Relaxed structures: Zr2NbN3

In Zr2NbN3, every Nb atom was replaced by V, Mo, Ru or Ta. Each began in the structure of Zr2NbN3, and the atoms and the lattice relaxed within its symmetry.

Zr2VN3 (P-3m1), held on the lattice of Zr2NbN3, spin-polarized, relaxed in PBE (VASP):
{"group": "P-3m1", "cell": {"a": 3.213, "c": 7.824}, "sites": [["N", "1a", 0, 0, 0], ["N", "2d", "1/3", "2/3", 0.6506], ["V", "1b", 0, 0, 0.5], ["Zr", "2d", "1/3", "2/3", 0.1794]]}
